Relaxed structures: TiSiGe

Films of TiSiGe with (110) faces were cut to different thicknesses. Each has the bulk's composition, and bare surfaces. Indices refer to the conventional cell of the ordered crystal (F222). The in-plane lattice was held at the bulk's, and all atoms relaxed.

TiSiGe (F222), relaxed in PBE (GPAW):
{"group": "F222", "cell": {"a": 4.94, "b": 8.462, "c": 8.705}, "sites": [["Ge", "8f", 0, 0.1658, 0], ["Si", "8i", 0.25, 0.0831, 0.25], ["Ti", "4b", 0, 0, 0.5], ["Ti", "4d", 0.25, 0.25, 0.75]]}

The (110) surface of TiSiGe (F222), 4.3 Å film, relaxed in PBE (GPAW):
12
Lattice="4.8994 0 0 0 8.705 0 0 0 16.557" pbc="T T F"
Ge 2.577 4.977 6.633
Si 0.115 5.982 6.774
Ti 3.565 2.538 7.224
Ti 1.171 8.31 7.216
Si 1.167 2.174 7.939
Ge 3.658 8.664 7.873
Si 2.567 6.527 8.618
Ge 0.076 4.311 8.684
Ti 2.564 3.957 9.341
Ti 0.17 6.89 9.333
Si 3.62 1.63 9.783
Ge 1.158 0.624 9.924

The (110) surface of TiSiGe (F222), 6.4 Å film, relaxed in PBE (GPAW):
18
Lattice="4.8994 0 0 0 8.705 0 0 0 18.6897" pbc="T T F"
Ge 2.461 4.246 6.325
Si 0.294 6.69 6.464
Ge 4.694 4.523 7.744
Ge 3.69 8.32 7.676
Si 1.257 2.528 7.789
Si 2.251 6.372 7.94
Ti 1.211 0.074 8.194
Ti 3.668 2.077 8.244
Ti 2.49 4.372 9.345
Ti 0.04 6.492 9.345
Ti 1.311 2.077 10.446
Ti 3.768 0.074 10.495
Si 2.728 6.372 10.75
Si 3.722 2.528 10.901
Ge 0.285 4.523 10.945
Ge 1.289 8.32 11.013
Si 4.685 6.69 12.226
Ge 2.518 4.246 12.365

The (110) surface of TiSiGe (F222), 8.5 Å film, relaxed in PBE (GPAW):
24
Lattice="4.8994 0 0 0 8.705 0 0 0 20.8223" pbc="T T F"
Ge 2.201 4.128 6.601
Si 4.624 6.791 6.753
Ti 3.714 2.185 7.331
Ti 1.264 8.69 7.289
Ge 4.767 4.483 7.829
Si 2.313 6.397 7.843
Si 1.255 2.235 8.472
Ge 3.694 8.629 8.457
Ti 2.457 4.356 9.457
Ti 0.016 6.522 9.473
Si 3.763 2.183 9.987
Ge 1.316 8.691 9.997
Ge 0.009 4.339 10.826
Si 2.461 6.535 10.836
Ti 1.308 2.169 11.349
Ti 3.767 0.003 11.366
Ge 2.531 4.276 12.366
Si 0.07 6.588 12.351
Ge 1.457 0.13 12.993
Si 3.911 2.044 12.98
Ti 0.061 4.337 13.533
Ti 2.51 6.537 13.491
Si 1.6 2.438 14.07
Ge 4.023 8.48 14.221
